Crystal record: HfSn5Se12 (C2)

HfSn5Se12 was modelled from GeSe2 (Fdd2) by replacing Ge by Sn, then replacing 16.7% of the Sn by Hf in an ordered pattern.

The geometry is from PBEsol (our DFT code, 420 eV cutoff) under symmetry constraints. Values from the hybrid HSE06 (our DFT code) follow a separate relaxation.

Computing times, on virtual CPUs of a shared AMD EPYC server
Method | k-points | One run
PBEsol (our DFT code) | 3×3×3 | 74 s on 2 CPUs
r2SCAN (our DFT code) | 3×3×3 | 95 s on 2 CPUs
PBE0 (our DFT code) | 3×3×3 | 2.2 min on 8 CPUs
HSE06 (our DFT code) | 3×3×3 | 1.7 min on 8 CPUs
HSE06 (VASP) | 3×3×3 | not given
One run is the wall time to compute the 18-atom cell from scratch, at fixed geometry with those k-points, plus any analysis of its bands, orbitals and charges, which differs between methods. Semilocal runs correct the energies, forces and stresses of PBE0 (our DFT code), HSE06 (our DFT code) and HSE06 (VASP) for a coarse k-mesh, and a single run's time leaves them out.

An atom moved by 0.9 Å as the cell relaxed, so its bonds may not be those that it was built with. The HSE06 k-mesh is coarse, which can put its gap about 0.1 eV off.

Property | Method and value
Band gap (eV) | PBEsol gives 0.94, HSE06 gives 2.08
Formation energy (eV/atom) | PBEsol gives −0.384, HSE06 gives −0.521
Volume per atom (Å³) | PBEsol gives 33.03, HSE06 gives 37.40

In PBEsol the gap is nearly direct; the valence edge is mainly Se p; the conduction edge is mainly Se p and Sn s. PBE0 typically makes a semiconductor's gap 0.5 eV too wide. The hybrid PBE0 in our DFT code disagrees on the band gap, giving 2.76 eV. The machine-learned potential PET-OMat-S has no result, as it relaxes the crystal to another structure.

At 0 K, PBEsol finds a vibration that is very soft or unstable.

{"space_group": "C2 (No. 5)", "abc_angstrom": [13.111, 7.402, 13.612], "angles": [90, 115.83, 90], "sites": [["Hf", "2a", 0, 0.9282, 0], ["Sn", "2b", 0, 0.2458, 0.5], ["Sn", "4c", 0.0325, 0.0207, 0.2723], ["Sn", "4c", 0.2615, 0.7593, 0.2034], ["Se", "4c", 0.0416, 0.2162, 0.1259], ["Se", "4c", 0.1052, 0.4768, 0.6521], ["Se", "4c", 0.0615, 0.7158, 0.1942], ["Se", "4c", 0.3365, 0.4399, 0.2577], ["Se", "4c", 0.1552, 0.0697, 0.4748], ["Se", "4c", 0.1997, 0.8453, 0.0092]]}